Relaxed structures: TiH2

The crystal structure of TiH2 was changed from fluorite to rutile or I4/mmm. The composition was held, and the atoms and the lattice relaxed within each structure's symmetry.

TiH2 (Fm-3m), relaxed in LAK (VASP):
{"group": "Fm-3m", "cell": {"a": 4.445}, "sites": [["H", "8c", 0.25, 0.25, 0.25], ["Ti", "4a", 0, 0, 0]]}

TiH2 (P42/mnm), unstable to distortion according to a learned potential, relaxed in PBEsol (VASP):
{"group": "P4_2/mnm", "cell": {"a": 3.838, "c": 3.145}, "sites": [["H", "4f", 0.17, 0.83, 0.5], ["Ti", "2a", 0, 0, 0]]}

TiH2 (I4/mmm), relaxed in PBEsol (VASP):
{"group": "I4/mmm", "cell": {"a": 3.177, "c": 4.135}, "sites": [["H", "4d", 0, 0.5, 0.25], ["Ti", "2a", 0, 0, 0]]}

TiH2 (I4/mmm), relaxed in LAK (VASP):
{"group": "I4/mmm", "cell": {"a": 3.226, "c": 4.199}, "sites": [["H", "4d", 0, 0.5, 0.25], ["Ti", "2a", 0, 0, 0]]}
